LiScO2 (I-42d)

LiScO2 was modelled from LiGaO2 (I-42d) by replacing Ga by Sc.

We optimised the atoms and lattice with plane-wave r2SCAN in our DFT code, keeping the symmetry. We then ran the hybrid HSE06 (our DFT code) on the result. For comparison we relaxed it with PBEsol (our DFT code).

Computing times, on virtual CPUs of a shared AMD EPYC server
Method | k-points | One run
r2SCAN (our DFT code) | 7×7×7 | 32 s on 1 CPU
PBEsol (our DFT code) | 7×7×7 | 18 s on 1 CPU
r2SCAN+D3(BJ) (our DFT code) | 7×7×7 | 18 s on 1 CPU
MGGAC (VASP) | 7×7×7 | not given
HSE06 (our DFT code) | 4×4×4 | 32 s on 1 CPU
DD-RSH-CAM (our DFT code) | 4×4×4 | 39 s on 1 CPU
RPA@r2SCAN (VASP) | n/a | not given
HSE06+BSE (VASP) | 6×6×6 | not given
One run is the wall time to compute the 8-atom cell from scratch, at fixed geometry with those k-points, plus any analysis of its bands, orbitals and charges, which differs between methods. One run of DD-RSH-CAM (our DFT code) leaves out the run for its permittivity. The time of a method with +BSE in its name includes its semilocal bands and screening, but not the run whose gap it borrows. The RPA's time for a cell covers about twenty starts of its program, on the primitive cell and several k-meshes, which count as one run.

The crystal is tetragonal (I-42d). Its primitive cell in fractional coordinates:
a, b, c = 5.772, 5.772, 5.772 Å; α, β, γ = 133.71°, 133.71°, 67.54°
Li 0.75 0.25 0.5
Li 0 0 0
O 0.6177 0.625 0.4927
O 0.375 0.8677 0.9927
O 0.1323 0.125 0.5073
O 0.875 0.3823 0.0073
Sc 0.25 0.75 0.5
Sc 0.5 0.5 0

Li has 4 O at 2.02 Å; Sc has 4 O at 1.98 Å.

At 0 K, r2SCAN finds no imaginary vibration at the zone centre. The RPA's numerical error is about 5 meV per atom in a crystal with a clear gap and 15 in one without, or at times three times that, so it doesn't resolve smaller differences. In RPA@r2SCAN (VASP), at the r2SCAN geometry, this crystal's formation energy from the elements is −3.032 eV/atom.

Band gap (eV): r2SCAN gives 5.14, HSE06 gives 6.29, PBEsol gives 4.59
Formation energy (eV/atom): r2SCAN gives −3.050, PBEsol gives −2.877
Volume per atom (Å³): r2SCAN gives 12.35, PBEsol gives 12.25
Mean static permittivity: r2SCAN gives 7.8, PBEsol gives 8.1
Bulk modulus (GPa): PBEsol gives 74
Harmonic-mean electron mass (m_e): r2SCAN gives 1.020, PBEsol gives 0.985

In r2SCAN the gap is indirect; the valence edge is mainly O p; the conduction edge is mainly Sc d. The hybrid DD-RSH-CAM in our DFT code disagrees on the band gap, giving 8.18 eV. Excitons were added by the Bethe-Salpeter equation (HSE06+BSE, in VASP), on r2SCAN bands moved rigidly to the gap of HSE06. In tests, such excitons' binding energies lay 10 to 90% above those of published calculations. The ions are held still. In a polar crystal their screening weakens the real binding, at times severalfold if it is well under 1 eV. The equation's k-mesh and limited bands can put its refractive index 5% off, or 10% near the absorption edge. HSE06's gap is often 1 to 3 eV too narrow in a wide-gap crystal, and about 1 eV in a thin film, which puts the excitons too low by as much, and an index up to 15% too high. In HSE06+BSE, the lowest direct exciton's binding energy is 1.11 eV, the lowest bright exciton's energy is 5.41 eV and the mean refractive index at 589 nm is 1.92. The binding energy counts from the smallest direct gap, and that exciton is bright.

A sample of this composition has been made, with a cell that fits I41/amd (Zhao et al., 2015).